Relaxed structures: LiMnAs

One point defect at a time was put into LiMnAs: Li vacancy; Mn vacancy; Li-on-As antisite. The perfect cell has 24 atoms. Its lattice was held, and the atoms relaxed.

A neutral Li vacancy in LiMnAs (P4/nmm), 24-atom cell, spin-polarized, relaxed in PBEsol:
{"group": "I-42m", "cell": {"a": 5.746, "c": 24.138}, "sites": [["As", "8i", 0.2475, 0.2475, 0.4318], ["As", "8i", 0.2489, 0.2489, 0.1828], ["Li", "2b", 0, 0, 0.5], ["Li", "4c", 0, 0.5, 0], ["Li", "4d", 0, 0.5, 0.25], ["Li", "4e", 0, 0, 0.2501], ["Mn", "4e", 0, 0, 0.124], ["Mn", "4e", 0, 0, 0.3737], ["Mn", "8h", 0, 0.5, 0.1251]]}
